Crystal record: Hf2SiN4 (Pm)

This crystal was derived from Ge2SiN4 (Pm; itself made from Ge3N4 by substitution) by replacing Ge by Hf.

LDA: plane-wave DFT (VASP), gave the structure
B3LYP: hybrid DFT (VASP), at the LDA geometry
PET-OMAD-S: machine-learned potential, relaxed for itself

Computing times, on virtual CPUs of a shared server
Method | k-points | One run
LDA (VASP) | 4×9×4 | 3.1 min on 2 CPUs
revTPSS (VASP) | 4×9×4 | 7.8 min on 4 CPUs
B3LYP (VASP) | 2×5×2 | 11 min on 8 CPUs
PET-OMAD-S | n/a | under 1 s on 1 CPU
One run is the wall time to compute the 14-atom cell from scratch, at fixed geometry with those k-points, plus any analysis of its bands, orbitals and charges, which differs between methods.

The B3LYP k-mesh misses a band edge, which was reached by a step of 0.21 eV along the LDA bands.

The crystal is monoclinic, Pm (No. 6), with a = 8.068 Å, b = 3.254 Å, c = 8.240 Å, β = 115.9°. Its sites are N 1a (0.627, 0, 0.307), 1b (0.337, 1/2, 0.706), 1a (0.289, 0, 0.979), 1b (0.002, 1/2, 0.697), 1b (0.322, 1/2, 0.285), 1a (0.653, 0, 0.646), 1b (0.741, 1/2, 0.016), 1a (0.010, 0, 0.380); Si 1a (0.391, 0, 0.220), 1b (0.234, 1/2, 0.852); Hf 1b (0.174, 1/2, 0.438), 1a (0.854, 0, 0.567), 1a (0.763, 0, 0.158), 1b (0.603, 1/2, 0.750). Si has 4 N at 1.72 to 1.88 Å.

Band gap (eV): LDA gives 2.16, B3LYP gives 3.75
Formation energy (eV/atom): LDA gives −1.524, PET-OMAD-S gives −1.318
Volume per atom (Å³): LDA gives 13.90, PET-OMAD-S gives 14.26

In LDA the gap is indirect; the valence edge is mainly N p; the conduction edge is mainly Hf d.

At 0 K, PET-OMAD-S finds it unstable, with imaginary vibration at the zone centre (down to 66i cm⁻¹).